Relaxed structures: LaYNiCu

Films of LaYNiCu with (010) faces were cut to different thicknesses. Each has the bulk's composition, and bare surfaces. Indices refer to the conventional cell of the ordered crystal (Amm2). The in-plane lattice was held at the bulk's, and all atoms relaxed.

LaYNiCu (Amm2), relaxed in PBEsol:
{"group": "Amm2", "cell": {"a": 4.313, "b": 3.76, "c": 10.564}, "sites": [["Cu", "2a", 0, 0, 0.7113], ["La", "2a", 0, 0, 0.9997], ["Ni", "2b", 0.5, 0, 0.5729], ["Y", "2b", 0.5, 0, 0.2743]]}

The (010) surface of LaYNiCu (Amm2), 3.8 Å film, relaxed in r2SCAN:
8
Lattice="10.7038 0 0 0 4.3825 0 0 0 14.8823" pbc="T T F"
La 5.433 0 5.936
Y 1.994 2.191 6.648
Cu 8.708 0 6.993
Ni 4.649 2.191 7.403
Ni 10.001 2.191 7.48
Cu 3.356 0 7.889
Y 7.346 2.191 8.234
La 0.082 0 8.946

The (010) surface of LaYNiCu (Amm2), 3.8 Å film, relaxed in PBEsol:
8
Lattice="10.564 0 0 0 4.3128 0 0 0 14.8823" pbc="T T F"
La 5.397 0 6.015
Y 1.982 2.156 6.598
Cu 8.551 0 6.98
Ni 9.865 2.156 7.414
Ni 4.583 2.156 7.469
Cu 3.269 0 7.903
Y 7.264 2.156 8.284
La 0.115 0 8.867

The (010) surface of LaYNiCu (Amm2), 5.6 Å film, relaxed in r2SCAN:
12
Lattice="10.7038 0 0 0 4.3825 0 0 0 16.7645" pbc="T T F"
Cu 8.59 0 6.446
La 5.372 0 6.602
Ni 9.897 2.191 6.639
Y 2.266 2.191 6.662
Cu 3.037 0 8.382
La 10.651 0 8.382
Ni 4.616 2.191 8.382
Y 7.856 2.191 8.382
Y 2.266 2.191 10.102
Ni 9.897 2.191 10.126
La 5.372 0 10.163
Cu 8.59 0 10.318

The (010) surface of LaYNiCu (Amm2), 5.6 Å film, relaxed in PBEsol:
12
Lattice="10.564 0 0 0 4.3128 0 0 0 16.7645" pbc="T T F"
Cu 8.459 0 6.484
La 5.311 0 6.615
Y 2.22 2.156 6.667
Ni 9.81 2.156 6.702
Cu 3.005 0 8.382
La 10.531 0 8.382
Ni 4.527 2.156 8.382
Y 7.724 2.156 8.382
La 5.311 0 10.15
Y 2.22 2.156 10.098
Ni 9.81 2.156 10.063
Cu 8.459 0 10.281

The (010) surface of LaYNiCu (Amm2), 7.5 Å film, relaxed in r2SCAN:
16
Lattice="10.7038 0 0 0 4.3825 0 0 0 18.6468" pbc="T T F"
La 5.43 0 6.448
Cu 8.682 0 6.624
Y 2.12 2.191 6.609
Ni 9.917 2.191 6.871
Ni 4.579 2.191 7.994
Cu 3.051 0 8.124
Y 7.831 2.191 8.454
La 10.663 0 8.627
La 5.311 0 10.02
Y 2.479 2.191 10.192
Cu 8.403 0 10.523
Ni 9.931 2.191 10.652
Ni 4.565 2.191 11.776
Cu 3.33 0 12.023
Y 7.472 2.191 12.037
La 0.078 0 12.199

The (010) surface of LaYNiCu (Amm2), 7.5 Å film, relaxed in PBEsol:
16
Lattice="10.564 0 0 0 4.3128 0 0 0 18.6468" pbc="T T F"
La 5.364 0 6.48
Y 2.093 2.156 6.617
Cu 8.532 0 6.66
Ni 9.817 2.156 6.902
Ni 4.506 2.156 8.037
Cu 3.023 0 8.158
Y 7.707 2.156 8.457
La 10.548 0 8.611
La 5.266 0 10.036
Y 2.425 2.156 10.189
Cu 8.305 0 10.489
Ni 9.788 2.156 10.61
Ni 4.535 2.156 11.745
Cu 3.25 0 11.987
Y 7.375 2.156 12.03
La 0.082 0 12.167
